Relaxed structures: FeGe2

In FeGe2, every Fe atom was replaced by Mn, Co, Ni or Cu. Each began in the structure of FeGe2, and the atoms and the lattice relaxed within its symmetry.

FeGe2 (C2/m), spin-polarized, relaxed in r2SCAN (doubtful):
{"group": "C2/m", "cell": {"a": 8.618, "b": 3.251, "c": 7.208, "beta": 120.2}, "sites": [["Fe", "4i", 0.1491, 0, 0.1865], ["Ge", "4i", 0.0969, 0.5, 0.8913], ["Ge", "4i", 0.1594, 0, 0.5518]]}

MnGe2 (C2/m), spin-polarized, relaxed in PBEsol:
{"group": "C2/m", "cell": {"a": 8.742, "b": 3.058, "c": 7.146, "beta": 118.1}, "sites": [["Ge", "4i", 0.0991, 0.5, 0.8864], ["Ge", "4i", 0.1559, 0, 0.5524], ["Mn", "4i", 0.1468, 0, 0.1864]]}

MnGe2 (C2/m), spin-polarized, relaxed in r2SCAN (doubtful):
{"group": "C2/m", "cell": {"a": 8.757, "b": 3.043, "c": 7.401, "beta": 117.98}, "sites": [["Ge", "4i", 0.1019, 0.5, 0.8944], ["Ge", "4i", 0.1566, 0, 0.5549], ["Mn", "4i", 0.1484, 0, 0.1901]]}

CoGe2 (C2/m), relaxed in PBEsol:
{"group": "C2/m", "cell": {"a": 8.37, "b": 3.338, "c": 7.006, "beta": 120.38}, "sites": [["Co", "4i", 0.1505, 0, 0.1911], ["Ge", "4i", 0.0948, 0.5, 0.8892], ["Ge", "4i", 0.1629, 0, 0.5574]]}

CuGe2 (C2/m), relaxed in PBEsol:
{"group": "C2/m", "cell": {"a": 9.178, "b": 3.727, "c": 6.876, "beta": 124.91}, "sites": [["Cu", "4i", 0.155, 0, 0.1779], ["Ge", "4i", 0.0905, 0.5, 0.8806], ["Ge", "4i", 0.1601, 0, 0.5498]]}

CuGe2 (C2/m), relaxed in r2SCAN:
{"group": "C2/m", "cell": {"a": 9.068, "b": 3.797, "c": 6.974, "beta": 124.23}, "sites": [["Cu", "4i", 0.1558, 0, 0.1832], ["Ge", "4i", 0.0984, 0.5, 0.8988], ["Ge", "4i", 0.1635, 0, 0.5511]]}
